Relaxed structures: TaMoSe4

One point defect at a time was put into a sheet of TaMoSe4: Se vacancy (next to 2 Mo and 1 Ta); Mo vacancy; Ta vacancy. The perfect cell has 36 atoms. Its lattice was held, and the atoms relaxed.

A neutral Se vacancy (next to 2 Mo and 1 Ta) in a sheet of TaMoSe4, 36-atom cell, relaxed in PBE:
35
Lattice="-5.9079 10.2137 0 -5.9079 -10.2137 0 0 0 16.3662" pbc="T T F"
Se -7.859 -6.814 6.502
Se -4.876 -5.075 6.502
Se -7.856 -3.445 6.51
Se -1.949 -3.364 6.51
Se -10.784 -1.734 6.502
Se -4.874 -1.688 6.534
Se -7.903 0.003 6.501
Se -1.951 0.005 6.502
Se -4.909 1.702 6.544
Se -7.903 3.401 6.501
Se -4.874 5.093 6.534
Mo -3.824 -6.575 8.221
Ta -6.829 -5.126 8.209
Mo -9.816 -3.409 8.18
Mo -3.908 -3.4 8.18
Ta -6.879 -1.738 8.17
Mo -9.732 -0.234 8.221
Mo -3.918 0.013 8.189
Ta -6.95 1.702 8.196
Mo -3.918 3.392 8.189
Ta -6.879 5.143 8.17
Ta -6.829 8.53 8.209
Ta -1.274 1.702 8.28
Se -10.807 1.702 9.27
Se -4.892 -1.701 9.829
Se -4.918 1.702 9.834
Se -4.892 5.106 9.829
Se -4.872 -5.033 9.912
Se -7.869 -3.422 9.867
Se -1.961 -3.387 9.867
Se -10.78 -1.776 9.912
Se -7.853 -0.049 9.901
Se -2.03 -0.04 9.95
Se -2.03 3.445 9.95
Se -7.853 3.454 9.901

A neutral Mo vacancy in a sheet of TaMoSe4, 36-atom cell, relaxed in PBE:
35
Lattice="-5.9079 10.2137 0 -5.9079 -10.2137 0 0 0 16.3662" pbc="T T F"
Se -7.697 0 6.352
Se -7.876 -6.756 6.462
Se -4.913 -5.077 6.511
Se -7.92 -3.343 6.535
Se -4.851 -1.741 6.531
Se -1.987 0 6.521
Se -4.851 1.741 6.531
Se -7.92 3.343 6.535
Se -4.913 5.077 6.511
Se -7.876 6.756 6.462
Se -10.808 -1.655 6.668
Se -10.808 1.655 6.668
Mo -3.955 -6.748 8.184
Ta -6.905 -5.084 8.184
Mo -3.882 -3.423 8.184
Ta -1.066 -1.772 8.184
Ta -6.846 -1.549 8.184
Mo -3.971 0 8.184
Ta -6.846 1.549 8.184
Ta -1.066 1.772 8.184
Mo -3.882 3.423 8.184
Ta -6.905 5.084 8.184
Mo -3.955 6.748 8.184
Se -10.808 -1.655 9.699
Se -10.808 1.655 9.699
Se -7.92 -3.343 9.832
Se -4.851 -1.741 9.836
Se -1.987 0 9.847
Se -4.851 1.741 9.836
Se -7.92 3.343 9.832
Se -7.876 -6.756 9.905
Se -4.913 -5.077 9.857
Se -4.913 5.077 9.857
Se -7.876 6.756 9.905
Se -7.697 0 10.015

A neutral Ta vacancy in a sheet of TaMoSe4, 36-atom cell, relaxed in PBE:
35
Lattice="-5.9079 10.2137 0 -5.9079 -10.2137 0 0 0 16.3662" pbc="T T F"
Se -4.92 -5.07 6.448
Se -7.92 -3.455 6.445
Se -2.012 -3.354 6.445
Se -4.92 8.475 6.448
Se -7.853 -6.815 6.48
Se -4.872 -1.685 6.53
Se -1.945 0.006 6.48
Se -10.8 1.702 6.503
Se -4.872 5.09 6.53
Se -4.837 1.702 6.618
Se -7.815 0.092 6.959
Se -7.815 3.313 6.959
Ta -6.89 -8.511 8.184
Mo -4.151 -6.724 8.184
Ta -6.838 -5.129 8.184
Mo -3.957 -3.45 8.184
Mo -9.865 -3.359 8.184
Ta -6.857 -1.968 8.184
Mo -10.059 -0.085 8.184
Mo -3.837 -0.023 8.184
Mo -3.837 3.427 8.184
Ta -6.857 5.373 8.184
Ta -6.838 8.534 8.184
Se -7.815 0.092 9.408
Se -7.815 3.313 9.408
Se -4.837 1.702 9.749
Se -4.872 -1.685 9.837
Se -4.872 5.09 9.837
Se -7.853 -6.815 9.887
Se -4.92 -5.07 9.919
Se -7.92 -3.455 9.922
Se -2.012 -3.354 9.922
Se -1.945 0.006 9.887
Se -10.8 1.702 9.864
Se -4.92 8.475 9.919
